Relaxed structures: RhCo

Films of RhCo with (001) faces were cut to different thicknesses. Each has the bulk's composition, and bare surfaces. Indices refer to the conventional cell of the ordered crystal (C2/m). On the cubic axes of the simpler crystal in which Co and Rh aren't told apart, (001) is of the type {311}. The in-plane lattice was held at the bulk's, and all atoms relaxed.

RhCo (C2/m), spin-polarized, relaxed in PBEsol (VASP):
{"group": "C2/m", "cell": {"a": 8.565, "b": 2.607, "c": 4.402, "beta": 101.44}, "sites": [["Co", "4i", 0.1295, 0, 0.3794], ["Rh", "4i", 0.1219, 0.5, 0.8657]]}

The (001) surface of RhCo (C2/m), 4.3 Å film, spin-polarized, relaxed in PBEsol (VASP):
4
Lattice="4.4765 0 0 -0.7589 2.4938 0 0 0 16.1552" pbc="T T F"
Rh 0.762 1.594 6.596
Co 2.991 2.273 7.497
Co 1.563 0.476 8.658
Rh 3.792 1.154 9.559

The (001) surface of RhCo (C2/m), 8.6 Å film, spin-polarized, relaxed in PBEsol (VASP):
8
Lattice="4.4765 0 0 -0.7589 2.4938 0 0 0 20.4694" pbc="T T F"
Rh 0.736 1.586 6.566
Co 2.987 2.271 7.503
Co 1.589 0.483 8.588
Rh 3.815 1.161 9.636
Rh 1.574 1.841 10.834
Co 0.083 0.025 11.881
Co 2.402 0.731 12.967
Rh 0.177 1.416 13.904

The (001) surface of RhCo (C2/m), 12.9 Å film, spin-polarized, relaxed in PBEsol (VASP):
12
Lattice="4.4765 0 0 -0.7589 2.4938 0 0 0 24.7836" pbc="T T F"
Rh 0.726 1.583 6.564
Co 2.978 2.269 7.497
Co 1.585 0.482 8.583
Rh 3.807 1.158 9.64
Rh 1.562 1.838 10.824
Co 0.085 0.026 11.861
Co 2.422 0.737 12.922
Rh 0.187 1.419 13.959
Rh 2.418 2.098 15.144
Co 0.922 0.281 16.201
Co 3.246 0.988 17.287
Rh 1.022 1.673 18.22

The (001) surface of RhCo (C2/m), 17.3 Å film, spin-polarized, relaxed in PBEsol (VASP):
16
Lattice="4.4765 0 0 -0.7589 2.4938 0 0 0 29.0977" pbc="T T F"
Rh 0.73 1.585 6.556
Co 2.983 2.27 7.493
Co 1.586 0.483 8.575
Rh 3.81 1.159 9.637
Rh 1.564 1.838 10.818
Co 0.09 0.027 11.857
Co 2.417 0.736 12.912
Rh 0.179 1.417 13.965
Rh 2.404 2.094 15.133
Co 0.925 0.282 16.186
Co 3.253 0.99 17.241
Rh 1.02 1.673 18.28
Rh 3.25 2.352 19.461
Co 1.756 0.534 20.522
Co 4.077 1.241 21.604
Rh 1.854 1.926 22.542
